Relaxed structures: MgI2

One point defect at a time was put into a sheet of MgI2: Mg vacancy; I vacancy; Mg-on-I antisite. The perfect cell has 36 atoms. Its lattice was held, and the atoms relaxed.

A sheet of MgI2, relaxed in PBEsol (VASP):
36
Lattice="0 14.2951 0 -12.3799 -7.1475 0 0 0 16.3792" pbc="T T F"
I -10.317 -5.956 6.521
I -8.253 -2.383 6.521
I -4.127 -2.383 6.521
I -10.317 1.191 6.521
I -6.19 1.191 6.521
I -2.063 1.191 6.521
I -8.253 4.765 6.521
I -4.127 4.765 6.521
I 0 4.765 6.521
I -6.19 8.339 6.521
I -2.063 8.339 6.521
I 0 11.913 6.521
Mg -10.317 -3.574 8.19
Mg -6.19 -3.574 8.19
Mg -8.253 0 8.19
Mg -4.127 0 8.19
Mg 0 0 8.19
Mg -10.317 3.574 8.19
Mg -6.19 3.574 8.19
Mg -2.063 3.574 8.19
Mg -8.253 7.148 8.19
Mg -4.127 7.148 8.19
Mg 0 7.148 8.19
Mg -2.063 10.721 8.19
I -8.253 -4.765 9.858
I -10.317 -1.191 9.858
I -6.19 -1.191 9.858
I -2.063 -1.191 9.858
I -8.253 2.383 9.858
I -4.127 2.383 9.858
I 0 2.383 9.858
I -10.317 5.956 9.858
I -6.19 5.956 9.858
I -2.063 5.956 9.858
I -4.127 9.53 9.858
I 0 9.53 9.858

A neutral Mg vacancy in a sheet of MgI2, 36-atom cell, spin-polarized, relaxed in PBEsol (VASP):
35
Lattice="0 14.2951 0 -12.3799 -7.1475 0 0 0 16.3792" pbc="T T F"
I -10.278 -5.934 6.496
I -8.262 -2.391 6.526
I -4.138 -2.389 6.507
I -10.32 1.203 6.526
I -6.178 1.188 6.526
I -2.102 1.214 6.496
I -8.242 4.759 6.507
I -4.118 4.756 6.526
I 0 4.778 6.507
I -6.202 8.336 6.526
I -2.06 8.35 6.526
I 0 11.868 6.496
Mg -10.356 -3.642 8.19
Mg -6.19 -3.574 8.19
Mg -8.253 0 8.19
Mg -4.047 0 8.19
Mg -2.024 3.505 8.19
Mg -10.356 3.642 8.19
Mg -6.19 3.574 8.19
Mg -8.333 7.148 8.19
Mg -4.127 7.148 8.19
Mg 0 7.148 8.19
Mg -2.024 10.79 8.19
I -8.242 -4.759 9.872
I -10.32 -1.203 9.853
I -6.178 -1.188 9.853
I -2.102 -1.214 9.883
I -8.262 2.391 9.853
I -4.138 2.389 9.872
I 0 2.427 9.883
I -10.278 5.934 9.883
I -2.06 5.945 9.853
I -6.202 5.959 9.853
I -4.118 9.539 9.853
I 0 9.517 9.872

A neutral I vacancy in a sheet of MgI2, 36-atom cell, spin-polarized, relaxed in PBEsol (VASP):
35
Lattice="0 14.2951 0 -12.3799 -7.1475 0 0 0 16.3792" pbc="T T F"
I -2.093 1.174 6.427
I 0 4.799 6.427
I -10.287 8.322 6.427
I -8.268 -2.391 6.541
I -4.112 4.757 6.541
I 0 11.929 6.541
I -10.314 1.202 6.552
I -6.2 1.188 6.552
I -8.245 4.758 6.552
I -6.18 8.335 6.552
I -2.066 8.349 6.552
I -4.135 11.905 6.552
Mg -10.42 -3.633 8.122
Mg 0 0.119 8.122
Mg -1.96 3.514 8.122
Mg -6.217 -3.579 8.22
Mg -8.271 -0.021 8.22
Mg -4.127 0 8.188
Mg -10.326 3.6 8.22
Mg -6.163 3.569 8.22
Mg -8.253 7.147 8.188
Mg -4.109 7.126 8.22
Mg 0 7.148 8.188
Mg -2.054 10.747 8.22
I -8.346 -4.771 9.845
I -10.368 -1.268 9.845
I -2.022 -1.108 9.845
I -4.034 2.377 9.845
I -2.012 5.879 9.845
I -10.358 6.039 9.845
I -6.192 -1.193 9.882
I -8.253 2.383 9.882
I -6.188 5.955 9.882
I -4.127 9.53 9.882
I 0 9.533 9.882

A neutral Mg-on-I antisite in a sheet of MgI2, 36-atom cell, spin-polarized, relaxed in PBEsol (VASP):
36
Lattice="0 14.2951 0 -12.3799 -7.1475 0 0 0 16.3792" pbc="T T F"
I -2.122 1.157 6.336
I 0 4.833 6.336
I -10.258 8.305 6.336
I -8.285 -2.401 6.543
I -4.095 4.747 6.543
I 0 11.949 6.543
I -10.313 1.207 6.55
I -6.206 1.186 6.55
I -8.241 4.754 6.55
I -6.174 8.334 6.55
I -2.067 8.355 6.55
I -4.139 11.901 6.55
Mg -10.514 -3.688 8.054
Mg 0 0.228 8.054
Mg -1.866 3.46 8.054
Mg -6.231 -3.577 8.212
Mg -8.277 -0.034 8.212
Mg -4.121 0.003 8.166
Mg -10.334 3.611 8.212
Mg -6.149 3.57 8.212
Mg -4.103 7.114 8.212
Mg 0 7.141 8.166
Mg -8.259 7.151 8.166
Mg -2.046 10.758 8.212
I -8.394 -4.774 9.823
I -10.394 -1.309 9.823
I -2 -1.065 9.823
I -3.986 2.374 9.823
I -1.985 5.838 9.823
I -10.38 6.083 9.823
I -6.192 -1.193 9.874
I -8.253 2.383 9.872
I -6.188 5.955 9.874
I -4.127 9.53 9.872
I 0 9.533 9.874
Mg 0 2.383 10.653
